Relaxed structures: Sc6PtTe2

One point defect at a time was put into Sc6PtTe2: Sc vacancy (12-fold site); Pt-on-Te antisite; Sc interstitial. The perfect cell has 27 atoms. Its lattice was held, and the atoms relaxed.

A neutral Sc vacancy (12-fold site) in Sc6PtTe2 (P31m), 27-atom cell, relaxed in r2SCAN:
26
Lattice="7.7926 0 3.8024 -3.8963 6.7486 3.8024 -3.8963 -6.7486 3.8024" pbc="T T T"
Sc -0.871 -1.683 1.882
Sc 1.893 -0.087 1.882
Pt -0.138 0.238 3.68
Sc -2.488 -4.126 3.824
Sc 1.574 -2.726 3.761
Sc -2.945 0.094 3.759
Sc 4.817 0.092 3.824
Sc 1.391 2.597 3.759
Sc -2.272 3.935 3.819
Sc -0.901 -1.61 5.534
Sc 1.845 -0.025 5.534
Te -0.028 -4.49 5.692
Te -3.875 -2.199 5.689
Te 3.902 -2.22 5.692
Te -3.902 2.184 5.718
Te 3.842 2.256 5.689
Te 0.06 4.471 5.718
Sc -5.958 -0.037 5.899
Sc -0.932 1.615 5.879
Sc 3.011 5.141 5.899
Sc 1.527 -2.646 7.621
Pt 0.093 -0.161 7.612
Sc -3.041 -0.037 7.626
Sc 1.553 2.615 7.626
Pt 3.751 -6.498 7.727
Sc -0.943 1.633 9.347

A neutral Sc vacancy (12-fold site) in Sc6PtTe2 (P31m), 27-atom cell, relaxed in PBEsol:
26
Lattice="7.7249 0 3.7365 -3.8625 6.69 3.7365 -3.8625 -6.69 3.7365" pbc="T T T"
Sc -0.886 -1.68 1.856
Sc 1.897 -0.073 1.856
Pt -0.132 0.228 3.611
Sc 1.557 -2.696 3.7
Sc -2.948 0.086 3.69
Sc 1.4 2.596 3.69
Sc -2.455 -4.087 3.763
Sc 4.767 0.082 3.763
Sc -2.249 3.895 3.751
Sc -0.905 -1.607 5.445
Sc 1.845 -0.02 5.445
Te -0.021 -4.452 5.594
Te -3.846 -2.181 5.587
Te 3.866 -2.208 5.594
Te -3.873 2.17 5.622
Te 3.812 2.24 5.587
Te 0.058 4.439 5.622
Sc -5.89 -0.039 5.782
Sc -0.938 1.625 5.772
Sc 2.979 5.081 5.782
Sc 1.531 -2.651 7.485
Pt 0.085 -0.147 7.477
Sc -3.027 -0.038 7.494
Sc 1.546 2.602 7.494
Pt 3.73 -6.461 7.599
Sc -0.946 1.639 9.189

A neutral Pt-on-Te antisite in Sc6PtTe2 (P31m), 27-atom cell, relaxed in r2SCAN:
{"group": "R3", "cell": {"a": 13.497, "c": 11.407}, "sites": [["Pt", "3a", 0, 0, 0.5033], ["Pt", "9b", 0.0015, 0.3481, 0.9998], ["Sc", "9b", 0.0671, 0.8757, 0.6646], ["Sc", "9b", 0.0691, 0.8684, 0.9982], ["Sc", "9b", 0.0702, 0.8756, 0.3365], ["Sc", "9b", 0.1584, 0.4115, 0.8244], ["Sc", "9b", 0.1611, 0.4138, 0.5112], ["Sc", "9b", 0.1721, 0.4238, 0.1643], ["Te", "3a", 0, 0, 0.1642], ["Te", "3a", 0, 0, 0.8371], ["Te", "9b", 0, 0.6651, 0.4995]]}

A neutral Pt-on-Te antisite in Sc6PtTe2 (P31m), 27-atom cell, relaxed in PBEsol:
{"group": "R3", "cell": {"a": 13.38, "c": 11.21}, "sites": [["Pt", "3a", 0, 0, 0.1694], ["Pt", "9b", 0.0049, 0.3434, 0.6666], ["Sc", "9b", 0.0663, 0.8728, 0.3301], ["Sc", "9b", 0.068, 0.8743, 0.0055], ["Sc", "9b", 0.0702, 0.8684, 0.6646], ["Sc", "9b", 0.1621, 0.4134, 0.4914], ["Sc", "9b", 0.163, 0.4141, 0.1735], ["Sc", "9b", 0.1705, 0.4224, 0.8344], ["Te", "3a", 0, 0, 0.5024], ["Te", "3a", 0, 0, 0.8305], ["Te", "9b", 0.001, 0.6673, 0.4998]]}

A neutral Sc interstitial in Sc6PtTe2 (P31m), 27-atom cell, relaxed in r2SCAN:
28
Lattice="7.7926 0 3.8024 -3.8963 6.7486 3.8024 -3.8963 -6.7486 3.8024" pbc="T T T"
Sc -1.057 1.968 1.652
Sc -0.793 -1.597 1.853
Sc 1.899 -0.043 1.853
Sc -2.321 -3.936 3.715
Sc 4.687 0.112 3.715
Pt -0.089 0.292 3.674
Pt -3.919 -6.57 3.834
Sc 1.631 -2.686 3.783
Sc -2.896 0.085 3.81
Sc 1.493 2.619 3.81
Sc -2.257 4.047 3.818
Te -0.112 -4.61 5.522
Te 4.168 -2.139 5.522
Sc -0.816 -1.543 5.506
Sc 1.863 0.004 5.508
Te -3.793 2.273 5.724
Te 0.047 4.49 5.724
Sc 2.897 -4.879 5.827
Te -3.602 -2.153 5.852
Sc -5.848 0.093 5.935
Sc -0.873 1.65 5.876
Te 3.784 2.112 5.852
Sc 2.962 5.181 5.937
Sc 0.499 -2.949 7.61
Sc 2.423 -1.843 7.609
Pt 0.12 -0.07 7.697
Sc -2.868 -0.009 7.686
Sc 1.562 2.549 7.686
